Relaxed structures: ZrV2WN2

In ZrV2WN2, a fraction x of the N atoms was replaced by C. Every composition used one cell of 24 atoms with 8 of these sites, and the atoms and the lattice relaxed.

Zr4V8W4CN7 (Fmm2), relaxed in PBEsol:
{"group": "Fmm2", "cell": {"a": 8.723, "b": 8.728, "c": 14.725}, "sites": [["C", "4a", 0, 0, 0.1746], ["N", "4a", 0, 0, 0.675], ["N", "8b", 0.25, 0.25, 0.1852], ["N", "8c", 0, 0.2497, 0.8238], ["N", "8d", 0.2498, 0, 0.8162], ["V", "4a", 0, 0, 0.0373], ["V", "4a", 0, 0, 0.54], ["V", "8b", 0.25, 0.25, 0.0432], ["V", "8c", 0, 0.2493, 0.4596], ["V", "8d", 0.2496, 0, 0.4576], ["W", "8b", 0.25, 0.25, 0.3422], ["W", "8d", 0.2405, 0, 0.16], ["Zr", "4a", 0, 0, 0.3273], ["Zr", "4a", 0, 0, 0.8273], ["Zr", "8c", 0, 0.2483, 0.6714]]}

Zr4V8W4C5N3 (Fmm2), relaxed in PBEsol:
{"group": "Fmm2", "cell": {"a": 8.8, "b": 8.88, "c": 14.636}, "sites": [["C", "4a", 0, 0, 0.1816], ["C", "8b", 0.25, 0.25, 0.1733], ["C", "8d", 0.2485, 0, 0.827], ["N", "4a", 0, 0, 0.6776], ["N", "8c", 0, 0.2482, 0.8201], ["V", "4a", 0, 0, 0.041], ["V", "4a", 0, 0, 0.5402], ["V", "8b", 0.25, 0.25, 0.0369], ["V", "8c", 0, 0.2495, 0.9591], ["V", "8d", 0.2492, 0, 0.463], ["W", "4a", 0, 0, 0.3351], ["W", "4a", 0, 0, 0.8386], ["W", "8c", 0, 0.2383, 0.1627], ["Zr", "8b", 0.25, 0.25, 0.3261], ["Zr", "8d", 0.2448, 0, 0.6746]]}

Zr4V8W4C7N (Fmm2), relaxed in PBEsol:
{"group": "Fmm2", "cell": {"a": 8.887, "b": 8.968, "c": 14.51}, "sites": [["C", "4a", 0, 0, 0.0739], ["C", "8b", 0.25, 0.25, 0.0768], ["C", "8c", 0, 0.2492, 0.9269], ["C", "8d", 0.2489, 0, 0.4235], ["N", "4a", 0, 0, 0.5749], ["V", "4a", 0, 0, 0.2136], ["V", "4a", 0, 0, 0.7082], ["V", "8b", 0.25, 0.25, 0.2127], ["V", "8c", 0, 0.2497, 0.7888], ["V", "8d", 0.2494, 0, 0.7872], ["W", "4a", 0, 0, 0.4227], ["W", "4a", 0, 0, 0.9247], ["W", "8c", 0, 0.2365, 0.0752], ["Zr", "8b", 0.25, 0.25, 0.4231], ["Zr", "8d", 0.2471, 0, 0.5765]]}

ZrV2WC2 (Pmma), relaxed in r2SCAN:
{"group": "Pmma", "cell": {"a": 4.512, "b": 4.488, "c": 7.304}, "sites": [["C", "2e", 0.25, 0, 0.3529], ["C", "2f", 0.25, 0.5, 0.6528], ["V", "2e", 0.25, 0, 0.0777], ["V", "2f", 0.25, 0.5, 0.9246], ["W", "2e", 0.25, 0, 0.6489], ["Zr", "2f", 0.25, 0.5, 0.3457]]}

ZrV2WC2 (Pmma), relaxed in PBEsol:
{"group": "Pmma", "cell": {"a": 4.475, "b": 4.455, "c": 7.272}, "sites": [["C", "2e", 0.25, 0, 0.3524], ["C", "2f", 0.25, 0.5, 0.6532], ["V", "2e", 0.25, 0, 0.0775], ["V", "2f", 0.25, 0.5, 0.9252], ["W", "2e", 0.25, 0, 0.6479], ["Zr", "2f", 0.25, 0.5, 0.3463]]}
